Relaxed structures: Sn4AsSeS2

In Sn4AsSeS2, one S atom in 8 (site 1 of 2) was replaced by Br or I. All runs used one cell of 32 atoms, in which the atoms and the lattice relaxed.

Sn4AsSeS2 (P2/m), relaxed in r2SCAN+SOC:
{"group": "P2/m", "cell": {"a": 7.116, "b": 4.129, "c": 7.168, "beta": 109.79}, "sites": [["As", "1a", 0, 0, 0], ["S", "1e", 0.5, 0.5, 0], ["S", "1g", 0.5, 0, 0.5], ["Se", "1f", 0, 0.5, 0.5], ["Sn", "2m", 0.2552, 0, 0.7582], ["Sn", "2n", 0.2497, 0.5, 0.2436]]}

Sn4AsSeS2 (P2/m), relaxed in HSEsol:
{"group": "P2/m", "cell": {"a": 7.024, "b": 4.088, "c": 7.079, "beta": 109.95}, "sites": [["As", "1a", 0, 0, 0], ["S", "1e", 0.5, 0.5, 0], ["S", "1g", 0.5, 0, 0.5], ["Se", "1f", 0, 0.5, 0.5], ["Sn", "2m", 0.2556, 0, 0.7582], ["Sn", "2n", 0.2507, 0.5, 0.2444]]}

Sn4AsSeS2 (P2/m), relaxed in HSE06:
{"group": "P2/m", "cell": {"a": 7.11, "b": 4.125, "c": 7.159, "beta": 109.91}, "sites": [["As", "1a", 0, 0, 0], ["S", "1e", 0.5, 0.5, 0], ["S", "1g", 0.5, 0, 0.5], ["Se", "1f", 0, 0.5, 0.5], ["Sn", "2m", 0.2554, 0, 0.7582], ["Sn", "2n", 0.25, 0.5, 0.2439]]}

Br substituting for S (site 1 of 2) in Sn4AsSeS2 (P2/m), 1 in 8, relaxed in r2SCAN (doubtful: the cells may differ in a second way, such as a distortion that only some of them made, so their differences needn't come from the stated change):
{"group": "C2/m", "cell": {"a": 16.578, "b": 8.363, "c": 11.85, "beta": 90.08}, "sites": [["As", "8j", 0.1231, 0.2511, 0.2469], ["Br", "2a", 0, 0, 0], ["S", "2b", 0, 0.5, 0], ["S", "4i", 0.2492, 0.5, 0.501], ["S", "8j", 0.13, 0.2667, 0.7364], ["Se", "2c", 0, 0, 0.5], ["Se", "2d", 0, 0.5, 0.5], ["Se", "4i", 0.2485, 0, 0.9985], ["Sn", "4i", 0.0024, 0.5, 0.2495], ["Sn", "4i", 0.007, 0, 0.2608], ["Sn", "4i", 0.2474, 0.5, 0.7424], ["Sn", "4i", 0.2479, 0.5, 0.2578], ["Sn", "8j", 0.1269, 0.2688, 0.0095], ["Sn", "8j", 0.1292, 0.2553, 0.5049]]}

Br substituting for S (site 1 of 2) in Sn4AsSeS2 (P2/m), 1 in 8, relaxed in PBEsol:
{"group": "C2/m", "cell": {"a": 16.365, "b": 8.254, "c": 11.65, "beta": 90.39}, "sites": [["As", "8j", 0.1249, 0.2507, 0.2495], ["Br", "2a", 0, 0, 0], ["S", "2b", 0, 0.5, 0], ["S", "4i", 0.2499, 0, 0.4986], ["S", "8j", 0.1255, 0.2555, 0.7493], ["Se", "2c", 0, 0, 0.5], ["Se", "2d", 0, 0.5, 0.5], ["Se", "4i", 0.246, 0, 0.9988], ["Sn", "4i", 0.0005, 0.5, 0.2486], ["Sn", "4i", 0.0018, 0, 0.2595], ["Sn", "4i", 0.2488, 0, 0.2556], ["Sn", "4i", 0.2498, 0.5, 0.2574], ["Sn", "8j", 0.127, 0.2688, 0.0022], ["Sn", "8j", 0.1294, 0.2538, 0.4996]]}

Br substituting for S (site 1 of 2) in Sn4AsSeS2 (P2/m), 1 in 8, relaxed in HSE06 (doubtful: the cells may differ in a second way, such as a distortion that only some of them made, so their differences needn't come from the stated change):
{"group": "C2/m", "cell": {"a": 16.456, "b": 8.409, "c": 11.846, "beta": 90.08}, "sites": [["As", "8j", 0.1242, 0.2513, 0.2484], ["Br", "2a", 0, 0, 0], ["S", "2b", 0, 0.5, 0], ["S", "4i", 0.248, 0.5, 0.5018], ["S", "8j", 0.1257, 0.2772, 0.7401], ["Se", "2c", 0, 0, 0.5], ["Se", "2d", 0, 0.5, 0.5], ["Se", "4i", 0.2485, 0, 0.9999], ["Sn", "4i", 0.0009, 0.5, 0.7498], ["Sn", "4i", 0.0058, 0, 0.2613], ["Sn", "4i", 0.2442, 0.5, 0.2581], ["Sn", "4i", 0.2472, 0.5, 0.7432], ["Sn", "8j", 0.1269, 0.2697, 0.0088], ["Sn", "8j", 0.1293, 0.2563, 0.5049]]}

I substituting for S (site 1 of 2) in Sn4AsSeS2 (P2/m), 1 in 8, relaxed in r2SCAN (doubtful: the cells may differ in a second way, such as a distortion that only some of them made, so their differences needn't come from the stated change):
{"group": "C2/m", "cell": {"a": 16.886, "b": 8.315, "c": 11.953, "beta": 90.61}, "sites": [["As", "8j", 0.1232, 0.2474, 0.2541], ["I", "2d", 0, 0.5, 0.5], ["S", "2c", 0, 0, 0.5], ["S", "4i", 0.2498, 0.5, 0.0101], ["S", "8j", 0.1335, 0.2568, 0.7693], ["Se", "2a", 0, 0, 0], ["Se", "2b", 0, 0.5, 0], ["Se", "4i", 0.2415, 0.5, 0.5141], ["Sn", "4i", 0.0091, 0, 0.2513], ["Sn", "4i", 0.014, 0.5, 0.2352], ["Sn", "4i", 0.2405, 0.5, 0.7582], ["Sn", "4i", 0.2476, 0, 0.7603], ["Sn", "8j", 0.1292, 0.245, 0.9943], ["Sn", "8j", 0.1298, 0.2241, 0.4875]]}

I substituting for S (site 1 of 2) in Sn4AsSeS2 (P2/m), 1 in 8, relaxed in PBEsol:
{"group": "C2/m", "cell": {"a": 16.438, "b": 8.268, "c": 11.692, "beta": 90.08}, "sites": [["As", "8j", 0.1252, 0.2525, 0.2495], ["I", "2a", 0, 0, 0], ["S", "2b", 0, 0.5, 0], ["S", "4i", 0.2498, 0.5, 0.5016], ["S", "8j", 0.1254, 0.2554, 0.7472], ["Se", "2c", 0, 0, 0.5], ["Se", "2d", 0, 0.5, 0.5], ["Se", "4i", 0.2408, 0, 0.9981], ["Sn", "4i", 0.0007, 0.5, 0.2486], ["Sn", "4i", 0.0043, 0, 0.2635], ["Sn", "4i", 0.2478, 0, 0.7419], ["Sn", "4i", 0.2485, 0, 0.2554], ["Sn", "8j", 0.1295, 0.2547, 0.501], ["Sn", "8j", 0.1295, 0.2758, 0.0043]]}

I substituting for S (site 1 of 2) in Sn4AsSeS2 (P2/m), 1 in 8, relaxed in r2SCAN+SOC (doubtful: the cells may differ in a second way, such as a distortion that only some of them made, so their differences needn't come from the stated change):
{"group": "C2/m", "cell": {"a": 16.887, "b": 8.315, "c": 11.959, "beta": 90.64}, "sites": [["As", "8j", 0.1233, 0.2474, 0.2541], ["I", "2d", 0, 0.5, 0.5], ["S", "2c", 0, 0, 0.5], ["S", "4i", 0.2498, 0.5, 0.0109], ["S", "8j", 0.1334, 0.2573, 0.7699], ["Se", "2a", 0, 0, 0], ["Se", "2b", 0, 0.5, 0], ["Se", "4i", 0.2413, 0.5, 0.5151], ["Sn", "4i", 0.0093, 0, 0.2512], ["Sn", "4i", 0.0142, 0.5, 0.2352], ["Sn", "4i", 0.2402, 0.5, 0.7581], ["Sn", "4i", 0.2476, 0, 0.7607], ["Sn", "8j", 0.1292, 0.2451, 0.9941], ["Sn", "8j", 0.1298, 0.2238, 0.4871]]}

I substituting for S (site 1 of 2) in Sn4AsSeS2 (P2/m), 1 in 8, relaxed in HSEsol (doubtful: the cells may differ in a second way, such as a distortion that only some of them made, so their differences needn't come from the stated change):
{"group": "C2/m", "cell": {"a": 16.501, "b": 8.242, "c": 11.73, "beta": 90.33}, "sites": [["As", "8j", 0.1241, 0.2475, 0.253], ["I", "2d", 0, 0.5, 0.5], ["S", "2c", 0, 0, 0.5], ["S", "4i", 0.2497, 0.5, 0.0062], ["S", "8j", 0.1292, 0.2572, 0.7635], ["Se", "2a", 0, 0, 0], ["Se", "2b", 0, 0.5, 0], ["Se", "4i", 0.2413, 0.5, 0.5079], ["Sn", "4i", 0.0053, 0, 0.2513], ["Sn", "4i", 0.0092, 0.5, 0.2359], ["Sn", "4i", 0.2421, 0.5, 0.7588], ["Sn", "4i", 0.2492, 0.5, 0.2436], ["Sn", "8j", 0.1293, 0.2454, 0.9955], ["Sn", "8j", 0.1296, 0.2244, 0.4907]]}

I substituting for S (site 1 of 2) in Sn4AsSeS2 (P2/m), 1 in 8, relaxed in HSE06 (doubtful: the cells may differ in a second way, such as a distortion that only some of them made, so their differences needn't come from the stated change):
{"group": "C2/m", "cell": {"a": 16.871, "b": 8.298, "c": 11.94, "beta": 90.76}, "sites": [["As", "8j", 0.1231, 0.2464, 0.2541], ["I", "2d", 0, 0.5, 0.5], ["S", "2c", 0, 0, 0.5], ["S", "4i", 0.2495, 0.5, 0.0113], ["S", "8j", 0.1326, 0.2597, 0.7683], ["Se", "2a", 0, 0, 0], ["Se", "2b", 0, 0.5, 0], ["Se", "4i", 0.2413, 0.5, 0.515], ["Sn", "4i", 0.0083, 0, 0.2509], ["Sn", "4i", 0.0149, 0.5, 0.2349], ["Sn", "4i", 0.2393, 0.5, 0.7578], ["Sn", "4i", 0.2485, 0, 0.7599], ["Sn", "8j", 0.1293, 0.245, 0.9935], ["Sn", "8j", 0.1297, 0.2236, 0.488]]}
